Tetragonal Mn2Pt3 from first principles

This crystal was derived from V2Pt3 (I4/mmm) by replacing V by Cr, then replacing Cr by Mn.

Method
Structure relaxed by PBEsol in our DFT code. Relaxed separately: the hybrid HSE06 (our DFT code) and the machine-learned potential PET-OMat-S.

Computing times, on virtual CPUs of a shared AMD EPYC server
Method | k-points | One run
PBEsol (our DFT code) | 13×13×13 | 86 s on 1 CPU
r2SCAN (our DFT code) | 13×13×13 | 82 s on 1 CPU
OFR2 (VASP) | 13×13×13 | not given
HSE06 (our DFT code) | 11×11×11 | 46 s on 16 CPUs
PET-OMat-S | n/a | under 1 s on 1 CPU
PBEsol+DMFT (w2dynamics) | 12×12×12 | not given
One run is the wall time to compute the 5-atom cell from scratch, at fixed geometry with those k-points, plus any analysis of its bands, orbitals and charges, which differs between methods. DMFT's k-points and times are for primitive cells, which can have fewer atoms, and one run covers its bands and all the iterations of its loop.

The formation energy's elemental references include antiferromagnetic fcc Mn. HSE06 tends to make a metal's bands too wide and its moments too large, so a GGA is often nearer to measurement. The density of states is a broadened average over interpolated bands, and can be 20% or more from the value at the Fermi level itself. Bulk Mn2Pt3 was computed with parallel spins. At its relaxed geometry under PBEsol, the lower of two antiparallel starts ends about 265 meV per magnetic atom lower, so the moment, gap and stability given are not the ground state's.

Structure
data_Mn2Pt3
_symmetry_space_group_name_H-M 'I4/mmm'
_symmetry_Int_Tables_number 139
_cell_length_a 2.819
_cell_length_b 2.819
_cell_length_c 18.112
_cell_angle_alpha 90
_cell_angle_beta 90
_cell_angle_gamma 90
loop_
_atom_site_label
_atom_site_fract_x
_atom_site_fract_y
_atom_site_fract_z
Mn1 0 0 0.401
Pt1 0 0 0
Pt2 0 0 0.1938

Properties
Property | Method and value
Formation energy (eV/atom) | PBEsol gives −0.223, HSE06 gives −0.663, PET-OMat-S gives −0.345
Spin moment per atom (μB) | PBEsol gives 1.65, HSE06 gives 1.89
Volume per atom (Å³) | PBEsol gives 14.39, HSE06 gives 15.27, PET-OMat-S gives 15.05
Bulk modulus (GPa) | PBEsol gives 186, PET-OMat-S gives 160
Density of states at E_F (states/eV per atom) | PBEsol gives 0.88, HSE06 gives 0.27

It has no band gap in PBEsol, and the states at the Fermi level are mainly Mn d and Pt d. It has none in HSE06 either. LDA in the program VASP disagrees on the density of states at E_F, giving 1.40 states/eV per atom. Dynamical mean-field theory (PBEsol+DMFT in w2dynamics; U = 6 eV and J = 0.76 eV on Mn d) describes the paramagnet at 600 K. Such results depend on U and J. The paramagnet is a bad metal, in which d electrons of Mn scatter too strongly to form quasiparticles, so it has no mass enhancement. It has unscreened d moments of up to 3.8 μB.

Stability
At 0 K, PBEsol finds no imaginary vibration at the zone centre.